Relaxed structures: Y6BiP2Te3

One point defect at a time was put into Y6BiP2Te3: Y vacancy (next to 1 Bi, 2 P and 3 Te); H interstitial. The perfect cell has 36 atoms. Its lattice was held, and the atoms relaxed.

Y6BiP2Te3 (P-1), relaxed in r2SCAN:
{"group": "P-1", "cell": {"a": 4.215, "b": 8.634, "c": 9.603, "alpha": 76.07, "beta": 77.33, "gamma": 90.0}, "sites": [["Bi", "1a", 0, 0, 0], ["P", "2i", 0.3305, 0.6612, 0.3387], ["Te", "1c", 0, 0.5, 0], ["Te", "2i", 0.3383, 0.1659, 0.3229], ["Y", "2i", 0.1717, 0.1222, 0.6575], ["Y", "2i", 0.1773, 0.5644, 0.6453], ["Y", "2i", 0.4831, 0.7411, 0.0338]]}

A neutral Y vacancy (next to 1 Bi, 2 P and 3 Te) in Y6BiP2Te3 (P-1), 36-atom cell, relaxed in r2SCAN:
35
Lattice="-2.1276 4.2156 8.3676 -7.2413 2.107 -8.3641 -9.3694 -6.3232 0.003" pbc="T T T"
Te -10.628 0.014 -6.968
P -14.181 -2.009 -5.46
Y -11.508 -2.105 -4.765
Te -8.328 -2.102 -4.2
Te -8.313 2.11 -4.208
Y -5.135 2.128 -3.693
Y -14.534 0.037 -3.575
P -11.824 -4.212 -2.848
P -11.82 -0.001 -2.828
Y -9.084 -4.236 -2.152
Y -9.1 0.004 -2.168
Y -9.071 4.226 -2.145
Te -15.33 -2.154 -1.436
Te -5.959 0.015 -1.379
Y -12.345 -2.081 -0.974
Y -2.89 -0.004 -0.979
Y -12.338 2.083 -0.947
Bi -9.373 -2.107 -0.018
Bi -18.585 -0.003 0.004
Bi -9.371 2.107 -0.008
Y -6.431 -2.128 1.008
Y -6.428 2.145 1.007
Te -12.811 -0.005 1.384
Te -3.384 2.099 1.395
Y -9.58 -4.23 2.125
Y -9.694 -0.002 2.134
Y -9.588 4.231 2.138
P -6.939 0.003 2.822
P -6.944 4.121 2.915
Y -13.639 -2.109 3.609
Y -4.257 0 3.654
Te -10.461 -2.121 4.152
Y -7.281 2.058 4.786
P -4.571 2.106 5.546
Te -8.101 0.002 6.988

A neutral Y vacancy (next to 1 Bi, 2 P and 3 Te) in Y6BiP2Te3 (P-1), 36-atom cell, relaxed in PBEsol:
35
Lattice="-2.0923 4.1551 8.2585 -7.1444 2.0764 -8.2608 -9.2375 -6.2327 -0.0031" pbc="T T T"
Te -10.458 0.015 -6.884
P -13.974 -1.999 -5.417
Y -11.334 -2.077 -4.712
Te -8.213 -2.073 -4.151
Te -8.201 2.082 -4.16
Y -5.078 2.098 -3.636
Y -14.346 0.03 -3.543
P -11.666 -4.152 -2.816
P -11.664 -0.001 -2.803
Y -8.977 0.004 -2.159
Y -8.963 -4.175 -2.145
Y -8.955 4.163 -2.139
Te -15.141 -2.105 -1.409
Te -5.888 0.02 -1.363
Y -12.184 -2.057 -0.972
Y -2.848 -0.003 -0.96
Y -12.178 2.055 -0.944
Bi -9.24 -2.076 -0.026
Bi -18.265 -0.005 0
Bi -9.239 2.076 -0.015
Y -6.322 -2.089 0.987
Y -6.321 2.108 0.99
Te -12.64 -0.007 1.351
Te -3.311 2.068 1.376
Y -9.448 -4.166 2.1
Y -9.555 -0.002 2.11
Y -9.457 4.167 2.116
P -6.838 0.004 2.786
P -6.836 4.077 2.862
Y -13.431 -2.08 3.557
Y -4.185 0.002 3.597
Te -10.312 -2.091 4.088
Y -7.192 2.033 4.726
P -4.514 2.075 5.471
Te -8.005 -0.018 6.909

A neutral H interstitial in Y6BiP2Te3 (P-1), 36-atom cell, relaxed in r2SCAN:
37
Lattice="-2.1276 4.2156 8.3676 -7.2413 2.107 -8.3641 -9.3694 -6.3232 0.003" pbc="T T T"
Te -10.651 0.015 -6.968
P -14.177 -2.136 -5.465
Y -11.498 -2.076 -4.69
Te -8.295 -2.097 -4.133
Te -8.293 2.095 -4.125
Y -14.5 -0.007 -3.591
Y -5.073 2.016 -3.589
P -11.758 -4.119 -2.783
P -11.837 -0.005 -2.784
Y -9.1 -4.203 -2.11
Y -9.165 -0.008 -2.118
Y -9.099 4.206 -2.105
Te -15.361 -2.132 -1.355
Te -6.077 -0.012 -1.273
Y -3.008 0.004 -1.111
Y -12.331 -2.09 -0.958
Y -12.332 2.078 -0.963
Bi -0.063 0.008 0.024
Bi -9.392 2.095 0.048
Bi -9.389 -2.106 0.062
Y -15.824 0.023 1.033
Y -6.458 -2.116 1.104
Y -6.441 2.092 1.066
Te -3.398 2.096 1.428
Te -12.781 -0.01 1.453
Y -9.624 -4.221 2.217
Y -9.617 0 2.226
Y -9.666 4.217 2.183
P -6.982 4.225 2.745
P -6.935 0.018 2.91
Y -13.709 -2.113 3.738
Y -4.256 -0.033 3.679
Te -10.475 -2.11 4.222
Y -7.201 2.205 4.78
H -6.012 4.211 5.201
P -4.514 2.008 5.584
Te -8.121 0.032 7.013

A neutral H interstitial in Y6BiP2Te3 (P-1), 36-atom cell, relaxed in PBEsol:
37
Lattice="-2.0923 4.1551 8.2585 -7.1444 2.0764 -8.2608 -9.2375 -6.2327 -0.0031" pbc="T T T"
Te -10.479 0.017 -6.883
P -13.965 -2.103 -5.397
Y -11.315 -2.053 -4.64
Te -8.18 -2.07 -4.08
Te -8.178 2.066 -4.073
Y -14.322 -0.006 -3.545
Y -5.027 1.989 -3.541
P -11.613 -4.069 -2.759
P -11.689 -0.006 -2.761
Y -8.989 -4.149 -2.1
Y -9.054 -0.008 -2.109
Y -8.989 4.15 -2.097
Te -15.173 -2.104 -1.348
Te -6.015 -0.013 -1.271
Y -2.983 0.004 -1.082
Y -12.178 2.052 -0.952
Y -12.178 -2.065 -0.95
Bi -0.063 0.005 0.03
Bi -9.256 2.067 0.04
Bi -9.257 -2.077 0.053
Y -15.579 0.022 1.003
Y -6.325 2.064 1.043
Y -6.348 -2.087 1.079
Te -12.571 -0.012 1.428
Te -3.318 2.065 1.409
Y -9.472 -4.162 2.197
Y -9.47 0.003 2.2
Y -9.514 4.153 2.169
P -6.861 4.165 2.714
P -6.82 0.015 2.871
Y -4.171 -0.026 3.627
Y -13.488 -2.083 3.672
Te -10.326 -2.079 4.156
Y -7.12 2.17 4.716
H -5.937 4.152 5.113
P -4.468 1.988 5.505
Te -8.028 0.036 6.915
